Relaxed structures: GaAlN2

In GaAlN2, every Ga atom was replaced by B or In. Each began in the structure of GaAlN2, and the atoms and the lattice relaxed within its symmetry.

GaAlN2 (R3m), relaxed in PBEsol (VASP):
{"group": "R3m", "cell": {"a": 3.138, "c": 30.744}, "sites": [["Al", "3a", 0, 0, 0.2509], ["Al", "3a", 0, 0, 0.9992], ["Ga", "3a", 0, 0, 0.5008], ["Ga", "3a", 0, 0, 0.7491], ["N", "3a", 0, 0, 0.1894], ["N", "3a", 0, 0, 0.4376], ["N", "3a", 0, 0, 0.6855], ["N", "3a", 0, 0, 0.9375]]}

BAlN2 (R3m), relaxed in PBEsol (VASP):
{"group": "R3m", "cell": {"a": 2.843, "c": 27.975}, "sites": [["Al", "3a", 0, 0, 0.7547], ["Al", "3a", 0, 0, 0.9948], ["B", "3a", 0, 0, 0.2473], ["B", "3a", 0, 0, 0.507], ["N", "3a", 0, 0, 0.061], ["N", "3a", 0, 0, 0.3015], ["N", "3a", 0, 0, 0.5617], ["N", "3a", 0, 0, 0.822]]}

InAlN2 (R3m), relaxed in PBEsol (VASP):
{"group": "R3m", "cell": {"a": 3.302, "c": 32.833}, "sites": [["Al", "3a", 0, 0, 0.2534], ["Al", "3a", 0, 0, 0.9954], ["In", "3a", 0, 0, 0.5036], ["In", "3a", 0, 0, 0.7453], ["N", "3a", 0, 0, 0.1967], ["N", "3a", 0, 0, 0.4387], ["N", "3a", 0, 0, 0.679], ["N", "3a", 0, 0, 0.9378]]}

InAlN2 (R3m), held on the lattice of GaAlN2, relaxed in PBEsol (VASP):
{"group": "R3m", "cell": {"a": 3.138, "c": 30.744}, "sites": [["Al", "3a", 0, 0, 0.0042], ["Al", "3a", 0, 0, 0.7452], ["In", "3a", 0, 0, 0.2556], ["In", "3a", 0, 0, 0.4962], ["N", "3a", 0, 0, 0.0626], ["N", "3a", 0, 0, 0.3222], ["N", "3a", 0, 0, 0.5614], ["N", "3a", 0, 0, 0.8026]]}
